Relaxed structures: SnO2

One point defect at a time was put into SnO2: O vacancy; Sn interstitial; F interstitial. The perfect cell has 24 atoms. Its lattice was held, and the atoms relaxed.

A neutral O vacancy in SnO2 (P42/nmc), 24-atom cell, relaxed in PBE:
23
Lattice="7.1852 0 0 0 -7.1852 0 -3.5926 3.5926 -5.5326" pbc="T T T"
Sn 0 -3.537 -5.327
Sn 0 -0.056 -5.327
O 3.593 -1.796 -4.734
O 0 1.796 -4.556
O 3.593 1.796 -4.579
O 0 -1.796 -4.464
O -1.746 -3.562 -3.746
O 1.746 -3.562 -3.746
O -1.746 -0.03 -3.746
O 1.746 -0.03 -3.746
Sn -1.843 1.796 -2.871
Sn 1.843 1.796 -2.871
Sn 1.98 -1.796 -2.608
Sn 5.205 -1.796 -2.608
O 0 -5.389 -1.83
O 3.593 -5.389 -1.816
O 0 -1.796 -1.77
O 1.92 -3.443 -0.982
O 5.266 -3.443 -0.982
O 1.92 -0.149 -0.982
O 5.266 -0.149 -0.982
Sn 0 -3.567 -0.166
Sn 0 -0.026 -0.166

A neutral Sn interstitial in SnO2 (P42/nmc), 24-atom cell, relaxed in PBE:
{"group": "I-4m2", "cell": {"a": 7.185, "c": 11.065}, "sites": [["O", "8i", 0, 0.2209, 0.8211], ["O", "8i", 0, 0.2421, 0.0954], ["O", "8i", 0, 0.268, 0.3528], ["O", "8i", 0, 0.299, 0.603], ["Sn", "2a", 0, 0, 0], ["Sn", "2b", 0, 0, 0.5], ["Sn", "2d", 0, 0.5, 0.75], ["Sn", "4f", 0, 0.5, 0.0229], ["Sn", "8h", 0.2291, 0.2709, 0.25]]}

A neutral F interstitial in SnO2 (P42/nmc), 24-atom cell, spin-polarized, relaxed in PBE:
{"group": "I-4m2", "cell": {"a": 7.185, "c": 11.065}, "sites": [["F", "2d", 0, 0.5, 0.75], ["O", "8i", 0, 0.2049, 0.8393], ["O", "8i", 0, 0.2493, 0.3393], ["O", "8i", 0, 0.253, 0.5897], ["O", "8i", 0, 0.2553, 0.0855], ["Sn", "2a", 0, 0, 0], ["Sn", "2b", 0, 0, 0.5], ["Sn", "4f", 0, 0.5, 0.004], ["Sn", "8h", 0.2475, 0.2525, 0.75]]}
